Relaxed structures: HfO2

In HfO2, one Hf atom in 8 was replaced by Si or Cu. All runs used one cell of 24 atoms, in which the atoms and the lattice relaxed.

Si substituting for Hf in HfO2 (P21/c), 1 in 8, relaxed in PBEsol (Quantum ESPRESSO):
24
Lattice="4.2355 -0.0892 5.2879 -5.1371 5.1126 -0.072 -4.9681 -4.9465 -0.0279" pbc="T T T"
O -7.357 1.23 0.174
O -2.071 1.057 0.392
O -5.459 -0.848 0.518
O -5.491 4.065 0.578
Hf -3.847 0.314 1.025
Hf -3.847 -4.759 1.177
Hf -1.647 2.724 1.445
Hf -1.654 -2.305 1.527
O -5.188 1.568 1.901
O -4.923 -3.266 1.966
O -3.185 -1.15 2.422
O -3.119 3.902 2.385
O -2.777 1.346 2.801
O -2.838 -3.595 2.997
O -0.725 -1.423 3.22
O -5.724 -1.477 3.273
Si -4.368 -2.571 3.537
Hf -4.348 2.391 3.637
Hf -2.089 -0.199 4.066
Hf 3.023 -0.245 4.186
O -0.222 1.134 4.471
O -0.346 -4.031 4.645
O -3.557 -1.594 4.838
O 1.496 -1.405 5.118

Cu substituting for Hf in HfO2 (P21/c), 1 in 8, spin-polarized, relaxed in PBEsol (Quantum ESPRESSO):
24
Lattice="4.2266 -0.0753 5.2184 -5.1311 5.1615 -0.0529 -5.0479 -5.0791 0.0277" pbc="T T T"
O -7.402 1.3 0.133
O -2.148 1.164 0.284
O -5.558 -0.854 0.703
O -0.423 -0.955 0.77
Hf -3.865 0.285 1.036
Hf -8.944 0.23 1.09
Hf -1.686 2.764 1.451
Hf -1.666 -2.35 1.553
O -4.996 -3.399 1.865
O -5.137 1.639 1.853
O -3.181 3.901 2.444
O -3.192 -1.165 2.453
O -2.776 1.301 2.741
O -2.811 -3.786 2.842
O -0.903 3.439 3.322
O -0.848 -1.651 3.359
Cu -4.376 -2.632 3.465
Hf -4.342 2.336 3.676
Hf -2.087 -0.217 4.082
Hf 2.97 -0.239 4.181
O -0.341 0.903 4.399
O -5.52 0.936 4.499
O -3.648 -1.456 5.008
O 1.449 -1.411 5.108
